Relaxed structures: Cs4Cl3Br

Films of Cs4Cl3Br with (100) faces were cut to different thicknesses. Each has the bulk's composition, and bare surfaces. The in-plane lattice was held at the bulk's, and all atoms relaxed.

The (100) surface of Cs4Cl3Br (I4/mmm), 3.5 Å film, relaxed in HSE06 (VASP):
8
Lattice="14.2285 0 0 0 7.126 0 0 0 13" pbc="T T F"
Cs 0 0 6.5
Cl 3.521 0 6.5
Cs 7.114 0 6.5
Cl 10.707 0 6.5
Cl 0 3.563 6.5
Cs 3.462 3.563 6.5
Br 7.114 3.563 6.5
Cs 10.767 3.563 6.5

The (100) surface of Cs4Cl3Br (I4/mmm), 3.5 Å film, relaxed in PBEsol (GPAW):
8
Lattice="13.9245 0 0 0 6.9743 0 0 0 13" pbc="T T F"
Cs 0 0 6.5
Cl 3.451 0 6.5
Cs 6.962 0 6.5
Cl 10.473 0 6.5
Cl 0 3.487 6.5
Cs 3.391 3.487 6.5
Br 6.962 3.487 6.5
Cs 10.534 3.487 6.5

The (100) surface of Cs4Cl3Br (I4/mmm), 3.5 Å film, relaxed in r2SCAN (VASP):
8
Lattice="14.161 0 0 0 7.0917 0 0 0 13" pbc="T T F"
Cs 0 0 6.5
Cl 3.512 0 6.5
Cs 7.081 0 6.5
Cl 10.649 0 6.5
Cl 0 3.546 6.5
Cs 3.449 3.546 6.5
Br 7.081 3.546 6.5
Cs 10.712 3.546 6.5

The (100) surface of Cs4Cl3Br (I4/mmm), 7.0 Å film, relaxed in HSE06 (VASP):
16
Lattice="14.2285 0 0 0 7.126 0 0 0 16.4862" pbc="T T F"
Cs 7.114 0 6.446
Br 7.114 3.563 6.373
Cs 0 0 6.508
Cs 3.471 3.563 6.516
Cs 10.758 3.563 6.516
Cl 3.527 0 6.554
Cl 10.701 0 6.554
Cl 0 3.563 6.59
Cl 7.114 0 9.896
Cl 3.587 3.563 9.932
Cl 10.642 3.563 9.932
Cs 3.644 0 9.97
Cs 10.585 0 9.97
Cs 0 3.563 10.04
Cs 7.114 3.563 9.978
Br 0 0 10.113

The (100) surface of Cs4Cl3Br (I4/mmm), 7.0 Å film, relaxed in PBEsol (GPAW):
16
Lattice="13.9245 0 0 0 6.9743 0 0 0 16.4862" pbc="T T F"
Br 6.962 3.487 6.416
Cs 0 0 6.536
Cs 6.962 0 6.481
Cs 3.398 3.487 6.541
Cs 10.527 3.487 6.541
Cl 3.457 0 6.589
Cl 10.467 0 6.589
Cl 0 3.487 6.621
Cs 3.564 0 9.945
Cl 6.962 0 9.865
Cs 10.36 0 9.945
Cl 3.505 3.487 9.897
Cl 10.42 3.487 9.897
Cs 0 3.487 10.005
Cs 6.962 3.487 9.95
Br 0 0 10.07

The (100) surface of Cs4Cl3Br (I4/mmm), 7.0 Å film, relaxed in r2SCAN (VASP):
16
Lattice="14.161 0 0 0 7.0917 0 0 0 16.4862" pbc="T T F"
Cs 7.081 0 6.438
Br 7.081 3.546 6.396
Cs 0 0 6.497
Cs 3.454 3.546 6.513
Cs 10.707 3.546 6.513
Cl 3.517 0 6.561
Cl 10.644 0 6.561
Cl 0 3.546 6.606
Cl 7.081 0 9.88
Cl 3.563 3.546 9.926
Cl 10.598 3.546 9.926
Cs 3.626 0 9.973
Cs 10.535 0 9.973
Cs 0 3.546 10.048
Cs 7.081 3.546 9.989
Br 0 0 10.09

The (100) surface of Cs4Cl3Br (I4/mmm), 10.5 Å film, relaxed in HSE06 (VASP):
24
Lattice="14.2285 0 0 0 7.126 0 0 0 19.9724" pbc="T T F"
Br 7.114 3.563 6.349
Cs 0 0 6.388
Cl 3.537 0 6.509
Cs 7.114 0 6.465
Cl 10.692 0 6.509
Cl 0 3.563 6.478
Cs 3.47 3.563 6.51
Cs 10.759 3.563 6.51
Br 0 0 9.986
Cs 3.632 0 9.986
Cl 7.114 0 9.986
Cs 10.597 0 9.986
Cs 0 3.563 9.986
Cl 3.573 3.563 9.986
Cs 7.114 3.563 9.986
Cl 10.655 3.563 9.986
Cl 3.537 0 13.463
Cs 7.114 0 13.507
Cl 10.692 0 13.463
Cl 0 3.563 13.494
Cs 3.47 3.563 13.462
Cs 10.759 3.563 13.462
Cs 0 0 13.584
Br 7.114 3.563 13.623

The (100) surface of Cs4Cl3Br (I4/mmm), 10.5 Å film, relaxed in PBEsol (GPAW):
24
Lattice="13.9245 0 0 0 6.9743 0 0 0 19.9724" pbc="T T F"
Cs 0 0 6.446
Br 6.962 3.487 6.416
Cs 6.962 0 6.534
Cl 0 3.487 6.546
Cl 3.463 0 6.572
Cl 10.462 0 6.572
Cs 3.397 3.487 6.574
Cs 10.527 3.487 6.574
Br 0 0 9.986
Cs 3.553 0 9.986
Cl 6.962 0 9.986
Cs 10.371 0 9.986
Cs 0 3.487 9.986
Cl 3.496 3.487 9.986
Cs 6.962 3.487 9.986
Cl 10.429 3.487 9.986
Cl 3.463 0 13.401
Cs 6.962 0 13.439
Cl 10.462 0 13.401
Cl 0 3.487 13.426
Cs 3.397 3.487 13.399
Cs 10.527 3.487 13.399
Cs 0 0 13.527
Br 6.962 3.487 13.557

The (100) surface of Cs4Cl3Br (I4/mmm), 10.5 Å film, relaxed in r2SCAN (VASP):
24
Lattice="14.161 0 0 0 7.0917 0 0 0 19.9724" pbc="T T F"
Cs 0 0 6.38
Br 7.081 3.546 6.36
Cl 3.522 0 6.515
Cs 7.081 0 6.469
Cl 10.639 0 6.515
Cl 0 3.546 6.493
Cs 3.453 3.546 6.514
Cs 10.708 3.546 6.514
Br 0 0 9.986
Cs 3.615 0 9.986
Cl 7.081 0 9.986
Cs 10.546 0 9.986
Cs 0 3.546 9.986
Cl 3.555 3.546 9.986
Cs 7.081 3.546 9.986
Cl 10.606 3.546 9.986
Cl 3.522 0 13.458
Cs 7.081 0 13.504
Cl 10.639 0 13.458
Cl 0 3.546 13.479
Cs 3.453 3.546 13.459
Cs 10.708 3.546 13.459
Cs 0 0 13.592
Br 7.081 3.546 13.612
